Relaxed structures: MnSe

In MnSe, every Mn atom was replaced by Y or Lu. Each began in the structure of MnSe, and the atoms and the lattice relaxed within its symmetry.

MnSe (R-3m), spin-polarized, relaxed in WC (GPAW):
{"group": "R-3m", "cell": {"a": 3.76, "c": 9.162}, "sites": [["Mn", "3a", 0, 0, 0], ["Se", "3b", 0, 0, 0.5]]}

MnSe (R-3m), spin-polarized, relaxed in N12 (VASP):
{"group": "R-3m", "cell": {"a": 3.672, "c": 9.163}, "sites": [["Mn", "3a", 0, 0, 0], ["Se", "3b", 0, 0, 0.5]]}

MnSe (R-3m), spin-polarized, relaxed in HSE06 (our DFT code):
{"group": "R-3m", "cell": {"a": 3.863, "c": 9.434}, "sites": [["Mn", "3a", 0, 0, 0], ["Se", "3b", 0, 0, 0.5]]}

LuSe (started in Fm-3m), relaxed in WC (GPAW) (doubtful: the k-mesh, or the interpolation on it, may be too coarse):
{"group": "R-3m", "cell": {"a": 3.928, "c": 9.664}, "sites": [["Lu", "3a", 0, 0, 0], ["Se", "3b", 0, 0, 0.5]]}
